Relaxed structures: GaP

Films of GaP were cut with (10-10) or (11-20) faces. Each has the bulk's composition, and bare surfaces. The in-plane lattice was held at the bulk's, and all atoms relaxed.

The (11-20) surface of GaP (P63mc), 7.6 Å film, relaxed in LDA (VASP):
16
Lattice="6.2706 0 0 0 6.5838 0 0 0 18.7017" pbc="T T F"
P 3.946 1.193 6.321
P 0.811 5.391 6.321
Ga 6.097 0.767 6.937
Ga 2.961 5.816 6.937
Ga 3.211 2.161 8.316
Ga 0.076 4.423 8.316
P 0.855 2.207 8.416
P 3.99 4.376 8.416
P 3.99 1.084 10.286
P 0.855 5.499 10.286
Ga 0.076 1.131 10.386
Ga 3.211 5.453 10.386
Ga 2.961 2.525 11.764
Ga 6.097 4.059 11.764
P 0.811 2.099 12.381
P 3.946 4.484 12.381
